Relaxed structures: TiNbWN3

One point defect at a time was put into TiNbWN3: N vacancy (next to 3 Nb and 3 Ti); Nb-on-Ti antisite. The perfect cell has 24 atoms. Its lattice was held, and the atoms relaxed.

TiNbWN3 (P3m1), relaxed in GAM (VASP):
{"group": "P3m1", "cell": {"a": 2.895, "c": 8.541}, "sites": [["N", "1c", "2/3", "1/3", 0.0054], ["N", "1c", "2/3", "1/3", 0.3246], ["N", "1c", "2/3", "1/3", 0.6698], ["Nb", "1a", 0, 0, 0.5039], ["Ti", "1a", 0, 0, 0.8329], ["W", "1a", 0, 0, 0.1635]]}

A neutral N vacancy (next to 3 Nb and 3 Ti) in TiNbWN3 (P3m1), 24-atom cell, relaxed in r2SCAN (VASP):
{"group": "P3m1", "cell": {"a": 5.79, "c": 8.488}, "sites": [["N", "1a", 0, 0, 0.0025], ["N", "1a", 0, 0, 0.3259], ["N", "3d", 0.0006, 0.5003, 0.6685], ["N", "3d", 0.5003, 0.0006, 0.3251], ["N", "3d", 0.5003, 0.0007, 0.0057], ["Nb", "1c", "2/3", "1/3", 0.5043], ["Nb", "3d", 0.1682, 0.3364, 0.5022], ["Ti", "1c", "2/3", "1/3", 0.8319], ["Ti", "3d", 0.1702, 0.3404, 0.836], ["W", "1c", "2/3", "1/3", 0.1629], ["W", "3d", 0.1664, 0.3329, 0.1632]]}

A neutral N vacancy (next to 3 Nb and 3 Ti) in TiNbWN3 (P3m1), 24-atom cell, relaxed in PBEsol (VASP):
{"group": "P3m1", "cell": {"a": 5.757, "c": 8.42}, "sites": [["N", "1a", 0, 0, 0.0002], ["N", "1a", 0, 0, 0.3281], ["N", "3d", 0.0002, 0.5001, 0.6694], ["N", "3d", 0.5001, 0.0003, 0.004], ["N", "3d", 0.5002, 0.0003, 0.326], ["Nb", "1c", "2/3", "1/3", 0.5042], ["Nb", "3d", 0.1682, 0.3364, 0.5025], ["Ti", "1c", "2/3", "1/3", 0.8325], ["Ti", "3d", 0.1702, 0.3404, 0.8357], ["W", "1c", "2/3", "1/3", 0.1627], ["W", "3d", 0.1664, 0.3328, 0.1631]]}

A neutral N vacancy (next to 3 Nb and 3 Ti) in TiNbWN3 (P3m1), 24-atom cell, relaxed in GAM (VASP):
{"group": "P3m1", "cell": {"a": 5.791, "c": 8.541}, "sites": [["N", "1a", 0, 0, 0.0037], ["N", "1a", 0, 0, 0.3263], ["N", "3d", 0.0005, 0.5003, 0.6693], ["N", "3d", 0.5001, 0.0003, 0.0055], ["N", "3d", 0.5002, 0.0003, 0.3245], ["Nb", "1c", "2/3", "1/3", 0.5039], ["Nb", "3d", 0.1684, 0.3367, 0.5031], ["Ti", "1c", "2/3", "1/3", 0.8318], ["Ti", "3d", 0.1689, 0.3377, 0.8345], ["W", "1c", "2/3", "1/3", 0.1629], ["W", "3d", 0.1665, 0.3331, 0.1634]]}

A neutral Nb-on-Ti antisite in TiNbWN3 (P3m1), 24-atom cell, relaxed in r2SCAN (VASP):
{"group": "P3m1", "cell": {"a": 5.79, "c": 8.488}, "sites": [["N", "1b", "1/3", "2/3", 0.0065], ["N", "1b", "1/3", "2/3", 0.3261], ["N", "1b", "1/3", "2/3", 0.6681], ["N", "3d", 0.3334, 0.1667, 0.3257], ["N", "3d", 0.3359, 0.1679, 0.6683], ["N", "3d", 0.3366, 0.1683, 0.006], ["Nb", "1a", 0, 0, 0.5018], ["Nb", "1a", 0, 0, 0.8341], ["Nb", "3d", 0.0005, 0.5003, 0.503], ["Ti", "3d", 0.0004, 0.5002, 0.8327], ["W", "1a", 0, 0, 0.1649], ["W", "3d", 0.0009, 0.5004, 0.1639]]}

A neutral Nb-on-Ti antisite in TiNbWN3 (P3m1), 24-atom cell, relaxed in PBEsol (VASP):
{"group": "P3m1", "cell": {"a": 5.757, "c": 8.42}, "sites": [["N", "1a", 0, 0, 0.0048], ["N", "1a", 0, 0, 0.3271], ["N", "1a", 0, 0, 0.6687], ["N", "3d", 0.0002, 0.5001, 0.3267], ["N", "3d", 0.0027, 0.5013, 0.6688], ["N", "3d", 0.0035, 0.5018, 0.0043], ["Nb", "1c", "2/3", "1/3", 0.5017], ["Nb", "1c", "2/3", "1/3", 0.8342], ["Nb", "3d", 0.1664, 0.3328, 0.5029], ["Ti", "3d", 0.1664, 0.3327, 0.833], ["W", "1c", "2/3", "1/3", 0.1649], ["W", "3d", 0.1662, 0.3325, 0.1638]]}

A neutral Nb-on-Ti antisite in TiNbWN3 (P3m1), 24-atom cell, relaxed in GAM (VASP):
{"group": "P3m1", "cell": {"a": 5.791, "c": 8.541}, "sites": [["N", "1a", 0, 0, 0.0062], ["N", "1a", 0, 0, 0.3262], ["N", "1a", 0, 0, 0.6685], ["N", "3d", 0, 0.5, 0.3258], ["N", "3d", 0.0027, 0.5014, 0.6686], ["N", "3d", 0.0035, 0.5018, 0.0056], ["Nb", "1c", "2/3", "1/3", 0.5017], ["Nb", "1c", "2/3", "1/3", 0.8338], ["Nb", "3d", 0.1663, 0.3327, 0.5028], ["Ti", "3d", 0.1663, 0.3327, 0.8328], ["W", "1c", "2/3", "1/3", 0.1649], ["W", "3d", 0.1662, 0.3324, 0.164]]}
